Relaxed structures: Y3Sc2InN6

One point defect at a time was put into Y3Sc2InN6: N vacancy (next to 3 Sc and 3 Y); Y vacancy (site 1 of 2). The perfect cell has 48 atoms. Its lattice was held, and the atoms relaxed.

Y3Sc2InN6 (P-3m1), relaxed in r2SCAN:
{"group": "P-3m1", "cell": {"a": 3.353, "c": 16.284}, "sites": [["In", "1b", 0, 0, 0.5], ["N", "2c", 0, 0, 0.2639], ["N", "2d", "1/3", "2/3", 0.4174], ["N", "2d", "1/3", "2/3", 0.9119], ["Sc", "2d", "1/3", "2/3", 0.6572], ["Y", "1a", 0, 0, 0], ["Y", "2d", "1/3", "2/3", 0.1763]]}

Y3Sc2InN6 (P-3m1), relaxed in PBEsol:
{"group": "P-3m1", "cell": {"a": 3.332, "c": 16.16}, "sites": [["In", "1b", 0, 0, 0.5], ["N", "2c", 0, 0, 0.2639], ["N", "2d", "1/3", "2/3", 0.0881], ["N", "2d", "1/3", "2/3", 0.5832], ["Sc", "2d", "1/3", "2/3", 0.3427], ["Y", "1a", 0, 0, 0], ["Y", "2d", "1/3", "2/3", 0.8237]]}

Y3Sc2InN6 (P-3m1), relaxed in r2SCAN+D3(BJ)-ATM:
{"group": "P-3m1", "cell": {"a": 3.345, "c": 16.244}, "sites": [["In", "1b", 0, 0, 0.5], ["N", "2c", 0, 0, 0.264], ["N", "2d", "1/3", "2/3", 0.4175], ["N", "2d", "1/3", "2/3", 0.9119], ["Sc", "2d", "1/3", "2/3", 0.6572], ["Y", "1a", 0, 0, 0], ["Y", "2d", "1/3", "2/3", 0.1764]]}

A neutral N vacancy (next to 3 Sc and 3 Y) in Y3Sc2InN6 (P-3m1), 48-atom cell, relaxed in r2SCAN:
{"group": "P3m1", "cell": {"a": 6.705, "c": 16.284}, "sites": [["In", "1a", 0, 0, 0.4999], ["In", "3d", 0.0034, 0.5017, 0.5021], ["N", "1a", 0, 0, 0.7349], ["N", "1b", "1/3", "2/3", 0.0904], ["N", "1b", "1/3", "2/3", 0.5814], ["N", "1c", "2/3", "1/3", 0.4164], ["N", "1c", "2/3", "1/3", 0.9121], ["N", "3d", 0.1652, 0.3303, 0.416], ["N", "3d", 0.167, 0.3339, 0.9117], ["N", "3d", 0.3318, 0.1659, 0.0891], ["N", "3d", 0.334, 0.167, 0.5811], ["N", "3d", 0.5, 0.0001, 0.735], ["N", "3d", 0.5002, 0.0004, 0.2648], ["Sc", "1b", "1/3", "2/3", 0.3408], ["Sc", "1c", "2/3", "1/3", 0.6584], ["Sc", "3d", 0.1661, 0.3323, 0.6588], ["Sc", "3d", 0.3475, 0.1737, 0.3463], ["Y", "1a", 0, 0, 0.9997], ["Y", "1b", "1/3", "2/3", 0.8242], ["Y", "1c", "2/3", "1/3", 0.176], ["Y", "3d", 0.1695, 0.3391, 0.1728], ["Y", "3d", 0.3333, 0.1666, 0.8243], ["Y", "3d", 0.5007, 0.0013, 0.9986]]}

A neutral N vacancy (next to 3 Sc and 3 Y) in Y3Sc2InN6 (P-3m1), 48-atom cell, relaxed in PBEsol:
{"group": "P3m1", "cell": {"a": 6.664, "c": 16.16}, "sites": [["In", "1a", 0, 0, 0.5], ["In", "3d", 0.0035, 0.5017, 0.5021], ["N", "1a", 0, 0, 0.735], ["N", "1b", "1/3", "2/3", 0.0908], ["N", "1b", "1/3", "2/3", 0.5821], ["N", "1c", "2/3", "1/3", 0.4157], ["N", "1c", "2/3", "1/3", 0.9123], ["N", "3d", 0.165, 0.33, 0.4151], ["N", "3d", 0.167, 0.334, 0.9118], ["N", "3d", 0.3317, 0.1658, 0.0891], ["N", "3d", 0.3339, 0.167, 0.5816], ["N", "3d", 0.5001, 0.0001, 0.735], ["N", "3d", 0.5002, 0.0005, 0.2647], ["Sc", "1b", "1/3", "2/3", 0.3405], ["Sc", "1c", "2/3", "1/3", 0.6586], ["Sc", "3d", 0.1661, 0.3323, 0.659], ["Sc", "3d", 0.3478, 0.1739, 0.3462], ["Y", "1a", 0, 0, 0.9996], ["Y", "1b", "1/3", "2/3", 0.8243], ["Y", "1c", "2/3", "1/3", 0.176], ["Y", "3d", 0.1695, 0.339, 0.1728], ["Y", "3d", 0.3333, 0.1666, 0.8244], ["Y", "3d", 0.5007, 0.0013, 0.9986]]}

A neutral N vacancy (next to 3 Sc and 3 Y) in Y3Sc2InN6 (P-3m1), 48-atom cell, relaxed in r2SCAN+D3(BJ)-ATM:
{"group": "P3m1", "cell": {"a": 6.689, "c": 16.244}, "sites": [["In", "1a", 0, 0, 0.4999], ["In", "3d", 0.0033, 0.5017, 0.5021], ["N", "1a", 0, 0, 0.7348], ["N", "1b", "1/3", "2/3", 0.0905], ["N", "1b", "1/3", "2/3", 0.5814], ["N", "1c", "2/3", "1/3", 0.4165], ["N", "1c", "2/3", "1/3", 0.9121], ["N", "3d", 0.1651, 0.3303, 0.416], ["N", "3d", 0.167, 0.3339, 0.9117], ["N", "3d", 0.3318, 0.1659, 0.0891], ["N", "3d", 0.3339, 0.167, 0.581], ["N", "3d", 0.5, 0.0001, 0.7349], ["N", "3d", 0.5002, 0.0005, 0.2649], ["Sc", "1b", "1/3", "2/3", 0.3409], ["Sc", "1c", "2/3", "1/3", 0.6583], ["Sc", "3d", 0.1661, 0.3323, 0.6587], ["Sc", "3d", 0.3472, 0.1736, 0.3463], ["Y", "1a", 0, 0, 0.9997], ["Y", "1b", "1/3", "2/3", 0.8242], ["Y", "1c", "2/3", "1/3", 0.1761], ["Y", "3d", 0.1694, 0.3389, 0.173], ["Y", "3d", 0.3333, 0.1666, 0.8242], ["Y", "3d", 0.5006, 0.0013, 0.9986]]}

A neutral Y vacancy (site 1 of 2) in Y3Sc2InN6 (P-3m1), 48-atom cell, spin-polarized, relaxed in r2SCAN:
{"group": "P3m1", "cell": {"a": 6.705, "c": 16.284}, "sites": [["In", "1b", "1/3", "2/3", 0.4981], ["In", "3d", 0.3331, 0.1665, 0.4992], ["N", "1a", 0, 0, 0.4166], ["N", "1a", 0, 0, 0.9126], ["N", "1b", "1/3", "2/3", 0.2619], ["N", "1b", "1/3", "2/3", 0.7361], ["N", "1c", "2/3", "1/3", 0.0893], ["N", "1c", "2/3", "1/3", 0.5839], ["N", "3d", 0.0023, 0.5011, 0.4201], ["N", "3d", 0.1662, 0.3323, 0.5833], ["N", "3d", 0.1764, 0.3528, 0.0817], ["N", "3d", 0.3329, 0.1665, 0.7361], ["N", "3d", 0.3498, 0.1749, 0.2709], ["N", "3d", 0.5009, 0.0019, 0.9102], ["Sc", "1a", 0, 0, 0.6569], ["Sc", "1c", "2/3", "1/3", 0.3441], ["Sc", "3d", 0.1614, 0.3228, 0.3379], ["Sc", "3d", 0.5, 0, 0.657], ["Y", "1b", "1/3", "2/3", 0.997], ["Y", "1c", "2/3", "1/3", 0.8249], ["Y", "3d", 0.1661, 0.3322, 0.8239], ["Y", "3d", 0.3296, 0.1648, 0.0037], ["Y", "3d", 0.5, 0.0001, 0.1768]]}

A neutral Y vacancy (site 1 of 2) in Y3Sc2InN6 (P-3m1), 48-atom cell, spin-polarized, relaxed in PBEsol (doubtful):
{"group": "P3m1", "cell": {"a": 6.664, "c": 16.16}, "sites": [["In", "1b", "1/3", "2/3", 0.4982], ["In", "3d", 0.3333, 0.1666, 0.499], ["N", "1a", 0, 0, 0.416], ["N", "1a", 0, 0, 0.9127], ["N", "1b", "1/3", "2/3", 0.2619], ["N", "1b", "1/3", "2/3", 0.7361], ["N", "1c", "2/3", "1/3", 0.0893], ["N", "1c", "2/3", "1/3", 0.5845], ["N", "3d", 0.0033, 0.5017, 0.4196], ["N", "3d", 0.1661, 0.3322, 0.584], ["N", "3d", 0.1766, 0.3531, 0.0818], ["N", "3d", 0.3327, 0.1663, 0.7359], ["N", "3d", 0.3502, 0.1751, 0.2711], ["N", "3d", 0.5014, 0.0029, 0.9097], ["Sc", "1a", 0, 0, 0.6571], ["Sc", "1c", "2/3", "1/3", 0.3433], ["Sc", "3d", 0.0001, 0.5001, 0.6571], ["Sc", "3d", 0.1613, 0.3226, 0.3375], ["Y", "1b", "1/3", "2/3", 0.9975], ["Y", "1c", "2/3", "1/3", 0.8251], ["Y", "3d", 0.0005, 0.5003, 0.1763], ["Y", "3d", 0.1662, 0.3324, 0.8243], ["Y", "3d", 0.3288, 0.1644, 0.0043]]}

A neutral Y vacancy (site 1 of 2) in Y3Sc2InN6 (P-3m1), 48-atom cell, spin-polarized, relaxed in r2SCAN+D3(BJ)-ATM:
{"group": "P3m1", "cell": {"a": 6.689, "c": 16.244}, "sites": [["In", "1b", "1/3", "2/3", 0.4982], ["In", "3d", 0.333, 0.1665, 0.4993], ["N", "1a", 0, 0, 0.4167], ["N", "1a", 0, 0, 0.9126], ["N", "1b", "1/3", "2/3", 0.2621], ["N", "1b", "1/3", "2/3", 0.736], ["N", "1c", "2/3", "1/3", 0.0893], ["N", "1c", "2/3", "1/3", 0.5838], ["N", "3d", 0.0023, 0.5012, 0.42], ["N", "3d", 0.1662, 0.3324, 0.5832], ["N", "3d", 0.1763, 0.3527, 0.082], ["N", "3d", 0.3329, 0.1665, 0.736], ["N", "3d", 0.3495, 0.1748, 0.2708], ["N", "3d", 0.501, 0.0019, 0.9103], ["Sc", "1a", 0, 0, 0.6568], ["Sc", "1c", "2/3", "1/3", 0.3442], ["Sc", "3d", 0.1616, 0.3231, 0.3381], ["Sc", "3d", 0.5, 0, 0.6569], ["Y", "1b", "1/3", "2/3", 0.9969], ["Y", "1c", "2/3", "1/3", 0.8248], ["Y", "3d", 0.1661, 0.3322, 0.8237], ["Y", "3d", 0.3297, 0.1649, 0.0036], ["Y", "3d", 0.5001, 0.0001, 0.1769]]}
